Ca8PdAu5Zn2 (Fmm2)

Ca8PdAu5Zn2 was modelled from Ca4Au3Zn (Pmm2) by replacing 16.7% of the Au by Pd in an ordered pattern.

How was it computed?
Structure relaxed by r2SCAN in our DFT code. Also run on that structure: the hybrid HSE06 (our DFT code). Relaxed separately: PBEsol (our DFT code) and the machine-learned potential MACE-MPA-0.

Computing times, on virtual CPUs of a shared AMD EPYC server
Method | k-points | One run
r2SCAN (our DFT code) | 5×5×5 | 2.7 min on 2 CPUs
r2SCAN (VASP) | 5×5×5 | not given
PBEsol (our DFT code) | 5×5×5 | 2.9 min on 1 CPU
r2SCAN+rVV10 (our DFT code) | 5×5×5 | 96 s on 2 CPUs
HSE06 (our DFT code) | 5×5×5 | 2.2 min on 12 CPUs
MACE-MPA-0 | n/a | under 1 s on 1 CPU
One run is the wall time to compute the 16-atom cell from scratch, at fixed geometry with those k-points, plus any analysis of its bands, orbitals and charges, which differs between methods.

HSE06 tends to make a metal's bands too wide and its moments too large, so a GGA is often nearer to measurement. The density of states is a broadened average over interpolated bands, and can be 20% or more from the value at the Fermi level itself.

Where are the atoms?
The crystal is orthorhombic (Fmm2). Its primitive cell in extended XYZ format, in Å:
16
Lattice="-4.0663 4.4653 0 -4.0663 -4.4653 0 4.0663 0 11.1127" pbc="T T T"
Ca -4.066 0 11.1
Ca 0 0 11.033
Ca -4.066 -2.241 3.222
Ca -4.066 2.241 3.222
Ca 2.042 0 5.597
Ca -2.042 0 5.597
Ca -2.033 -2.233 8.649
Ca -2.033 2.233 8.649
Zn -2.033 -2.233 0.854
Zn -2.033 2.233 0.854
Pd 0 0 7.988
Au -4.066 0 8.048
Au 0 2.204 6.266
Au 0 -2.204 6.266
Au -6.085 0 2.318
Au -2.047 0 2.318

What does the calculation predict?
Property | Method and value
Formation energy (eV/atom) | r2SCAN gives −0.693, PBEsol gives −0.631, MACE-MPA-0 gives −0.673
Volume per atom (Å³) | r2SCAN gives 25.22, PBEsol gives 24.48, MACE-MPA-0 gives 25.72
Bulk modulus (GPa) | MACE-MPA-0 gives 41
Density of states within 0.4 eV of E_F (states/eV per atom) | r2SCAN gives 0.53, HSE06 gives 0.46, PBEsol gives 0.55

It has no band gap in r2SCAN. It has none in HSE06 either.

What is known of its stability?
At 0 K, MACE-MPA-0 finds no imaginary vibration in a supercell of 64 atoms.